Relaxed structures: Ta3NbW2C3

The Nb and W atoms of Ta3NbW2C3 were arranged in different patterns on the sites that they share. All patterns used one cell of 18 atoms with 6 of these sites, and the atoms and the lattice relaxed.

Ta3NbW2C3 (P3m1), P3m1 order with 0% unlike pairs, relaxed in r2SCAN:
{"group": "P3m1", "cell": {"a": 3.098, "c": 14.49}, "sites": [["C", "1b", "1/3", "2/3", 0.005], ["C", "1b", "1/3", "2/3", 0.3334], ["C", "1b", "1/3", "2/3", 0.661], ["Nb", "1a", 0, 0, 0.7481], ["Ta", "1a", 0, 0, 0.0913], ["Ta", "1c", "2/3", "1/3", 0.5755], ["Ta", "1c", "2/3", "1/3", 0.9189], ["W", "1a", 0, 0, 0.414], ["W", "1c", "2/3", "1/3", 0.2528]]}

Ta3NbW2C3 (P3m1), P3m1 order with 0% unlike pairs, relaxed in PBEsol:
{"group": "P3m1", "cell": {"a": 3.081, "c": 14.433}, "sites": [["C", "1b", "1/3", "2/3", 0.0046], ["C", "1b", "1/3", "2/3", 0.3334], ["C", "1b", "1/3", "2/3", 0.6616], ["Nb", "1a", 0, 0, 0.7479], ["Ta", "1a", 0, 0, 0.0909], ["Ta", "1c", "2/3", "1/3", 0.576], ["Ta", "1c", "2/3", "1/3", 0.9187], ["W", "1a", 0, 0, 0.4141], ["W", "1c", "2/3", "1/3", 0.2527]]}

Ta3NbW2C3 (P3m1), P3m1 order with 0% unlike pairs, relaxed in r2SCAN+SOC:
{"group": "P3m1", "cell": {"a": 3.097, "c": 14.483}, "sites": [["C", "1b", "1/3", "2/3", 0.005], ["C", "1b", "1/3", "2/3", 0.3334], ["C", "1b", "1/3", "2/3", 0.6609], ["Nb", "1a", 0, 0, 0.748], ["Ta", "1a", 0, 0, 0.0913], ["Ta", "1c", "2/3", "1/3", 0.5754], ["Ta", "1c", "2/3", "1/3", 0.919], ["W", "1a", 0, 0, 0.414], ["W", "1c", "2/3", "1/3", 0.2529]]}

Ta3NbW2C3 (P3m1), P3m1 order with 25% unlike pairs, relaxed in r2SCAN:
{"group": "P3m1", "cell": {"a": 3.097, "c": 14.483}, "sites": [["C", "1c", "2/3", "1/3", 0.0035], ["C", "1c", "2/3", "1/3", 0.3325], ["C", "1c", "2/3", "1/3", 0.66], ["Nb", "1a", 0, 0, 0.7466], ["Ta", "1a", 0, 0, 0.0897], ["Ta", "1a", 0, 0, 0.4185], ["Ta", "1b", "1/3", "2/3", 0.917], ["W", "1b", "1/3", "2/3", 0.2522], ["W", "1b", "1/3", "2/3", 0.5801]]}

Ta3NbW2C3 (P3m1), P3m1 order with 25% unlike pairs, relaxed in PBEsol:
{"group": "P3m1", "cell": {"a": 3.081, "c": 14.422}, "sites": [["C", "1b", "1/3", "2/3", 0.3396], ["C", "1b", "1/3", "2/3", 0.6676], ["C", "1b", "1/3", "2/3", 0.9968], ["Nb", "1c", "2/3", "1/3", 0.2536], ["Ta", "1a", 0, 0, 0.083], ["Ta", "1c", "2/3", "1/3", 0.5816], ["Ta", "1c", "2/3", "1/3", 0.9107], ["W", "1a", 0, 0, 0.4194], ["W", "1a", 0, 0, 0.7477]]}

Ta3NbW2C3 (P3m1), P3m1 order with 25% unlike pairs, relaxed in r2SCAN+SOC:
{"group": "P3m1", "cell": {"a": 3.096, "c": 14.476}, "sites": [["C", "1b", "1/3", "2/3", 0.34], ["C", "1b", "1/3", "2/3", 0.6675], ["C", "1b", "1/3", "2/3", 0.9965], ["Nb", "1c", "2/3", "1/3", 0.2534], ["Ta", "1a", 0, 0, 0.0829], ["Ta", "1c", "2/3", "1/3", 0.5816], ["Ta", "1c", "2/3", "1/3", 0.9104], ["W", "1a", 0, 0, 0.42], ["W", "1a", 0, 0, 0.7478]]}

Ta3NbW2C3 (P3m1), P3m1 order with 12% unlike pairs, relaxed in r2SCAN:
{"group": "P3m1", "cell": {"a": 3.098, "c": 28.962}, "sites": [["C", "1b", "1/3", "2/3", 0.1707], ["C", "1b", "1/3", "2/3", 0.3346], ["C", "1b", "1/3", "2/3", 0.499], ["C", "1b", "1/3", "2/3", 0.6634], ["C", "1b", "1/3", "2/3", 0.8344], ["C", "1b", "1/3", "2/3", 0.9985], ["Nb", "1a", 0, 0, 0.1272], ["Nb", "1a", 0, 0, 0.791], ["Ta", "1a", 0, 0, 0.4558], ["Ta", "1a", 0, 0, 0.9553], ["Ta", "1c", "2/3", "1/3", 0.0417], ["Ta", "1c", "2/3", "1/3", 0.2136], ["Ta", "1c", "2/3", "1/3", 0.5419], ["Ta", "1c", "2/3", "1/3", 0.7063], ["W", "1a", 0, 0, 0.2943], ["W", "1a", 0, 0, 0.6232], ["W", "1c", "2/3", "1/3", 0.3749], ["W", "1c", "2/3", "1/3", 0.8742]]}

Ta3NbW2C3 (P3m1), P3m1 order with 12% unlike pairs, relaxed in PBEsol:
{"group": "P3m1", "cell": {"a": 3.082, "c": 28.84}, "sites": [["C", "1b", "1/3", "2/3", 0.1704], ["C", "1b", "1/3", "2/3", 0.3346], ["C", "1b", "1/3", "2/3", 0.499], ["C", "1b", "1/3", "2/3", 0.6635], ["C", "1b", "1/3", "2/3", 0.8343], ["C", "1b", "1/3", "2/3", 0.9986], ["Nb", "1a", 0, 0, 0.1272], ["Nb", "1a", 0, 0, 0.7913], ["Ta", "1a", 0, 0, 0.4559], ["Ta", "1a", 0, 0, 0.9555], ["Ta", "1c", "2/3", "1/3", 0.0417], ["Ta", "1c", "2/3", "1/3", 0.2132], ["Ta", "1c", "2/3", "1/3", 0.5419], ["Ta", "1c", "2/3", "1/3", 0.7063], ["W", "1a", 0, 0, 0.2942], ["W", "1a", 0, 0, 0.6235], ["W", "1c", "2/3", "1/3", 0.3749], ["W", "1c", "2/3", "1/3", 0.874]]}

Ta3NbW2C3 (P3m1), P3m1 order with 12% unlike pairs, relaxed in r2SCAN+SOC:
{"group": "P3m1", "cell": {"a": 3.097, "c": 28.947}, "sites": [["C", "1b", "1/3", "2/3", 0.1708], ["C", "1b", "1/3", "2/3", 0.3346], ["C", "1b", "1/3", "2/3", 0.4989], ["C", "1b", "1/3", "2/3", 0.6634], ["C", "1b", "1/3", "2/3", 0.8344], ["C", "1b", "1/3", "2/3", 0.9985], ["Nb", "1a", 0, 0, 0.1272], ["Nb", "1a", 0, 0, 0.7909], ["Ta", "1a", 0, 0, 0.4558], ["Ta", "1a", 0, 0, 0.9553], ["Ta", "1c", "2/3", "1/3", 0.0417], ["Ta", "1c", "2/3", "1/3", 0.2136], ["Ta", "1c", "2/3", "1/3", 0.5418], ["Ta", "1c", "2/3", "1/3", 0.7062], ["W", "1a", 0, 0, 0.2944], ["W", "1a", 0, 0, 0.6232], ["W", "1c", "2/3", "1/3", 0.3749], ["W", "1c", "2/3", "1/3", 0.8742]]}
